Relaxed structures: CaSi2

A uniaxial stress strained CaSi2 along [1-100]. Positive strain is tensile. The atoms and the rest of the lattice relaxed, so that the only stress is the imposed one.

CaSi2 (R-3m), -2.4% uniaxial strain along [1-100], relaxed in PBEsol:
{"group": "C2/m", "cell": {"a": 6.44, "b": 3.841, "c": 5.667, "beta": 112.5}, "sites": [["Ca", "2a", 0, 0, 0], ["Si", "4i", 0.1998, 0, 0.5931]]}

CaSi2 (R-3m), -1.2% uniaxial strain along [1-100], relaxed in PBEsol:
{"group": "C2/m", "cell": {"a": 6.519, "b": 3.825, "c": 5.667, "beta": 112.66}, "sites": [["Ca", "2a", 0, 0, 0], ["Si", "4i", 0.1987, 0, 0.5931]]}

CaSi2 (R-3m), +1.2% uniaxial strain along [1-100], relaxed in PBEsol:
{"group": "C2/m", "cell": {"a": 6.678, "b": 3.796, "c": 5.665, "beta": 113.04}, "sites": [["Ca", "2a", 0, 0, 0], ["Si", "4i", 0.1967, 0, 0.5928]]}

CaSi2 (R-3m), +2.4% uniaxial strain along [1-100], relaxed in PBEsol:
{"group": "C2/m", "cell": {"a": 6.757, "b": 3.785, "c": 5.662, "beta": 113.26}, "sites": [["Ca", "2a", 0, 0, 0], ["Si", "4i", 0.1959, 0, 0.5926]]}

CaSi2 (R-3m), +2.4% uniaxial strain along [1-100], relaxed in r2SCAN:
{"group": "C2/m", "cell": {"a": 6.807, "b": 3.816, "c": 5.717, "beta": 113.26}, "sites": [["Ca", "2a", 0, 0, 0], ["Si", "4i", 0.1955, 0, 0.5906]]}

CaSi2 (R-3m), +2.4% uniaxial strain along [1-100], other dimensions held, relaxed in PBEsol:
{"group": "C2/m", "cell": {"a": 6.757, "b": 3.81, "c": 5.687, "beta": 113.33}, "sites": [["Ca", "2a", 0, 0, 0], ["Si", "4i", 0.1962, 0, 0.5922]]}
